Hexagonal ZnNi2Cu3 from first principles

ZnNi2Cu3 was built from MgNi2Cu3 (P6/mmm) by replacing Mg by Zn.

How was it computed?
r2SCAN: meta-GGA DFT (our DFT code), gave the structure
HSE06: hybrid DFT (our DFT code), relaxed for itself
PBEsol: plane-wave DFT (our DFT code), relaxed for itself
PET-OMat-S: machine-learned potential, relaxed for itself

Computing times, on virtual CPUs of a shared AMD EPYC server
Method | k-points | One run
r2SCAN (our DFT code) | 9×9×9 | 37 s on 1 CPU
r2SCAN (VASP) | 9×9×9 | not given
PBEsol (our DFT code) | 9×9×9 | 26 s on 1 CPU
r2SCAN+rVV10 (our DFT code) | 9×9×9 | 24 s on 1 CPU
HSE06 (our DFT code) | 7×7×7 | 35 s on 4 CPUs
HSE12s (our DFT code) | 7×7×7 | 40 s on 4 CPUs
PET-OMat-S | n/a | under 1 s on 1 CPU
One run is the wall time to compute the 6-atom cell from scratch, at fixed geometry with those k-points, plus any analysis of its bands, orbitals and charges, which differs between methods.

A machine-learned potential finds that this structure, once disturbed, distorts and gains at least 160 meV per atom. The properties listed below are for a state with no moment on Ni. HSE06 tends to make a metal's bands too wide and its moments too large, so a GGA is often nearer to measurement. The density of states is a broadened average over interpolated bands, and can be 20% or more from the value at the Fermi level itself. A review of the runs doubts the density of states from HSE06 (our DFT code) and HSE12s (our DFT code), as the k-mesh, or the interpolation on it, may be too coarse.

Where are the atoms?
data_ZnNi2Cu3
_symmetry_space_group_name_H-M 'P6/mmm'
_symmetry_Int_Tables_number 191
_cell_length_a 4.616
_cell_length_b 4.616
_cell_length_c 4.077
_cell_angle_alpha 90
_cell_angle_beta 90
_cell_angle_gamma 120
loop_
_atom_site_label
_atom_site_fract_x
_atom_site_fract_y
_atom_site_fract_z
Zn1 0 0 0
Ni1 0.3333 0.6667 0
Cu1 0 0.5 0.5

What does the calculation predict?
Property | r2SCAN | HSE06 | PBEsol | PET-OMat-S
Formation energy (eV/atom) | 0.139 | 0.159 | 0.131 | 0.102
Volume per atom (Å³) | 12.54 | 12.92 | 12.42 | 12.94
Bulk modulus (GPa) | n/a | 126 | 153 | 136
Density of states at E_F (states/eV per atom) | 0.47 | 0.31 | 0.49 | n/a
Shear modulus (GPa) | n/a | 53 | 65 | 62
Debye temperature from elasticity (K) | n/a | 365 | 403 | 395

It has no band gap in r2SCAN. It has none in HSE06 or HSE12s either.

What is known of its stability?
At 0 K, PBEsol finds it unstable, with imaginary vibration at the zone centre (down to 102i cm⁻¹). In r2SCAN it is unstable against its elements.